Relaxed structures: MgAu5As

One point defect at a time was put into MgAu5As: Mg vacancy; As vacancy; Au vacancy (10-fold site). The perfect cell has 28 atoms. Its lattice was held, and the atoms relaxed.

MgAu5As (P4/mmm), relaxed in PBEsol:
{"group": "P4/mmm", "cell": {"a": 4.086, "c": 7.603}, "sites": [["As", "1d", 0.5, 0.5, 0.5], ["Au", "1c", 0.5, 0.5, 0], ["Au", "4i", 0, 0.5, 0.2646], ["Mg", "1a", 0, 0, 0]]}

A neutral Mg vacancy in MgAu5As (P4/mmm), 28-atom cell, relaxed in r2SCAN:
{"group": "I4/mmm", "cell": {"a": 8.272, "c": 15.204}, "sites": [["As", "8f", 0.25, 0.25, 0.25], ["Au", "8h", 0.2484, 0.2484, 0], ["Au", "16n", 0, 0.2461, 0.1302], ["Au", "16n", 0, 0.2514, 0.3681], ["Mg", "2b", 0, 0, 0.5], ["Mg", "4c", 0, 0.5, 0]]}

A neutral Mg vacancy in MgAu5As (P4/mmm), 28-atom cell, relaxed in PBEsol:
{"group": "I4/mmm", "cell": {"a": 8.172, "c": 15.206}, "sites": [["As", "8f", 0.25, 0.25, 0.25], ["Au", "8h", 0.2473, 0.2473, 0], ["Au", "16n", 0, 0.246, 0.1308], ["Au", "16n", 0, 0.2512, 0.3681], ["Mg", "2b", 0, 0, 0.5], ["Mg", "4c", 0, 0.5, 0]]}

A neutral As vacancy in MgAu5As (P4/mmm), 28-atom cell, relaxed in r2SCAN:
{"group": "I4/mmm", "cell": {"a": 8.272, "c": 15.204}, "sites": [["As", "2a", 0, 0, 0], ["As", "4c", 0, 0.5, 0], ["Au", "4d", 0, 0.5, 0.25], ["Au", "4e", 0, 0, 0.2564], ["Au", "16n", 0, 0.2431, 0.3899], ["Au", "16n", 0, 0.25, 0.1205], ["Mg", "8f", 0.25, 0.25, 0.25]]}

A neutral As vacancy in MgAu5As (P4/mmm), 28-atom cell, relaxed in PBEsol:
{"group": "I4/mmm", "cell": {"a": 8.172, "c": 15.206}, "sites": [["As", "2a", 0, 0, 0], ["As", "4c", 0, 0.5, 0], ["Au", "4d", 0, 0.5, 0.25], ["Au", "4e", 0, 0, 0.2554], ["Au", "16n", 0, 0.2433, 0.3899], ["Au", "16n", 0, 0.2503, 0.1196], ["Mg", "8f", 0.25, 0.25, 0.25]]}

A neutral Au vacancy (10-fold site) in MgAu5As (P4/mmm), 28-atom cell, relaxed in r2SCAN:
27
Lattice="0 8.2717 0 -8.2717 0 0 4.1359 4.1359 7.6018" pbc="T T T"
Au -6.207 2.068 0.045
Au -2.065 2.068 0.045
Mg 0 4.117 0.059
Mg 0 8.291 0.059
Au -4.136 6.204 1.927
Au -4.136 2.068 2.012
Au -6.244 4.091 2.018
Au -2.028 4.091 2.018
Au -6.244 8.317 2.018
Au -2.028 8.317 2.018
Au 0 6.204 2.077
As -2.029 2.068 3.778
As 2.029 2.068 3.778
As -6.108 6.204 3.775
As -2.164 6.204 3.775
Au -4.136 10.34 5.443
Au 0 6.204 5.511
Au 0 10.34 5.543
Au -2.078 4.147 5.612
Au 2.078 4.147 5.612
Au -2.078 8.26 5.612
Au 2.078 8.26 5.612
Au -4.136 6.204 5.712
Mg 0 4.146 7.581
Mg 0 8.262 7.581
Au -2.109 10.34 7.592
Au 2.109 10.34 7.592

A neutral Au vacancy (10-fold site) in MgAu5As (P4/mmm), 28-atom cell, relaxed in PBEsol:
27
Lattice="0 8.1718 0 -8.1718 0 0 4.0859 4.0859 7.6032" pbc="T T T"
Au -6.125 2.043 0.04
Au -2.047 2.043 0.04
Mg 0 4.06 0.072
Mg 0 8.198 0.072
Au -4.086 6.129 1.916
Au -4.086 2.043 2.029
Au -6.151 4.048 2.022
Au -2.021 4.048 2.022
Au -6.151 8.209 2.022
Au -2.021 8.209 2.022
Au 0 6.129 2.107
As -1.999 2.043 3.773
As 1.999 2.043 3.773
As -6.017 6.129 3.777
As -2.155 6.129 3.777
Au -4.086 10.215 5.442
Au 0 6.129 5.488
Au -2.052 4.094 5.606
Au 2.052 4.094 5.606
Au -2.052 8.163 5.606
Au 2.052 8.163 5.606
Au 0 10.215 5.559
Au -4.086 6.129 5.704
Mg 0 4.101 7.579
Mg 0 8.156 7.579
Au -2.096 10.215 7.595
Au 2.096 10.215 7.595
